Crystal record: Ag4Au5Cu6 (R3)

Ag4Au5Cu6 was built from Au3Cu2 (P-3m1) by replacing 44.4% of the Au by Ag in an ordered pattern.

How was it computed?
The geometry is from PBEsol (VASP, 500 eV cutoff) under symmetry constraints. Values from the machine-learned potential PET-MAD-S 1.6, r2SCAN (GPAW) and r2SCAN-L (VASP) follow a separate relaxation.

Computing times, on virtual CPUs of a shared Intel Xeon server
Method | k-points | One run
PBEsol (VASP) | 5×5×5 | not given
r2SCAN (GPAW) | 5×5×5 | 6.5 min on 8 CPUs
r2SCAN-L (VASP) | 5×5×5 | not given
PET-MAD-S 1.6 | n/a | under 1 s on 1 CPU
One run is the wall time to compute the 15-atom cell from scratch, at fixed geometry with those k-points, plus any analysis of its bands, orbitals and charges, which differs between methods.

r2SCAN-L is an orbital-free form of r2SCAN, which takes the density's Laplacian in place of the kinetic energy density. The density of states is a broadened average over interpolated bands, and can be 20% or more from the value at the Fermi level itself.

What does the calculation predict?
Method | Formation energy (eV/atom) | Volume per atom (Å³) | Density of states within 0.4 eV of E_F (states/eV per atom)
PBEsol | 0.119 | 15.96 | 0.31
PET-MAD-S 1.6 | 0.117 | 16.36 | n/a
r2SCAN | 0.092 | 16.56 | 0.29
r2SCAN-L | 0.095 | 16.86 | 0.30

It has no band gap in PBEsol.

What is known of its stability?
At 0 K, PET-MAD-S 1.6 finds almost no stiffness against one strain. In PBEsol it is unstable against its elements.

Where are the atoms?
The crystal is trigonal (R3). Its primitive cell in POSCAR format:
Ag4Au5Cu6
1.0
-4.2222 0 -5.1686
2.1111 3.6565 -5.1686
2.1111 -3.6565 -5.1686
Cu Ag Au
6 4 5
Direct
0.719 0.0523 0.3856
0.0518 0.3851 0.7184
0.384 0.7173 0.0507
0.9511 0.6127 0.2814
0.2794 0.9481 0.6178
0.6147 0.2844 0.9461
0.998 0.0002 0.0024
0.3357 0.3313 0.3335
0.6669 0.6691 0.6647
0.5502 0.8835 0.2168
0.8846 0.218 0.5513
0.2168 0.5501 0.8835
0.7821 0.4495 0.1162
0.1162 0.7829 0.4488
0.4495 0.1154 0.7829